Relaxed structures: NbW2MoS8

One point defect at a time was put into NbW2MoS8: S vacancy (site 3 of 8); S vacancy (site 8 of 8); Mo-on-W antisite (site 1 of 2). The perfect cell has 36 atoms. Its lattice was held, and the atoms relaxed.

A neutral S vacancy (site 3 of 8) in NbW2MoS8 (P3m1), 36-atom cell, relaxed in PBE+D3(BJ) (GPAW):
{"group": "P31m", "cell": {"a": 5.52, "c": 24.037}, "sites": [["Mo", "1a", 0, 0, 0.6244], ["Mo", "2b", "1/3", "2/3", 0.6243], ["Nb", "3c", 0, 0.3432, 0.3741], ["S", "1a", 0, 0, 0.3118], ["S", "1a", 0, 0, 0.8098], ["S", "1a", 0, 0, 0.9398], ["S", "2b", "1/3", "2/3", 0.3072], ["S", "2b", "1/3", "2/3", 0.4421], ["S", "2b", "1/3", "2/3", 0.8098], ["S", "2b", "1/3", "2/3", 0.9398], ["S", "3c", 0, 0.3327, 0.1909], ["S", "3c", 0, 0.3328, 0.5597], ["S", "3c", 0, 0.3335, 0.6889], ["S", "3c", 0, 0.3335, 0.0609], ["W", "1a", 0, 0, 0.1258], ["W", "2b", "1/3", "2/3", 0.126], ["W", "3c", 0, 0.3333, 0.8748]]}

A neutral S vacancy (site 8 of 8) in NbW2MoS8 (P3m1), 36-atom cell, relaxed in PBE+D3(BJ) (GPAW):
{"group": "P31m", "cell": {"a": 5.52, "c": 24.037}, "sites": [["Mo", "3c", 0, 0.663, 0.6241], ["Nb", "1a", 0, 0, 0.3762], ["Nb", "2b", "1/3", "2/3", 0.3758], ["S", "1a", 0, 0, 0.0606], ["S", "1a", 0, 0, 0.1906], ["S", "1a", 0, 0, 0.6855], ["S", "2b", "1/3", "2/3", 0.0606], ["S", "2b", "1/3", "2/3", 0.1906], ["S", "2b", "1/3", "2/3", 0.5596], ["S", "2b", "1/3", "2/3", 0.6892], ["S", "3c", 0, 0.6664, 0.4428], ["S", "3c", 0, 0.6665, 0.9395], ["S", "3c", 0, 0.667, 0.3093], ["S", "3c", 0, 0.6671, 0.8094], ["W", "1a", 0, 0, 0.8745], ["W", "2b", "1/3", "2/3", 0.8744], ["W", "3c", 0, 0.6667, 0.1256]]}

A neutral Mo-on-W antisite (site 1 of 2) in NbW2MoS8 (P3m1), 36-atom cell, relaxed in PBE+D3(BJ) (GPAW):
{"group": "P31m", "cell": {"a": 5.52, "c": 24.037}, "sites": [["Mo", "1a", 0, 0, 0.1251], ["Mo", "1a", 0, 0, 0.6248], ["Mo", "2b", "1/3", "2/3", 0.6248], ["Nb", "3c", 0, 0.3333, 0.3753], ["S", "1a", 0, 0, 0.3085], ["S", "1a", 0, 0, 0.442], ["S", "1a", 0, 0, 0.8098], ["S", "1a", 0, 0, 0.9398], ["S", "2b", "1/3", "2/3", 0.3085], ["S", "2b", "1/3", "2/3", 0.442], ["S", "2b", "1/3", "2/3", 0.8098], ["S", "2b", "1/3", "2/3", 0.9398], ["S", "3c", 0, 0.3333, 0.5602], ["S", "3c", 0, "1/3", 0.6893], ["S", "3c", 0, 0.3338, 0.19], ["S", "3c", 0, 0.3338, 0.0603], ["W", "2b", "1/3", "2/3", 0.1252], ["W", "3c", 0, 0.3333, 0.8748]]}
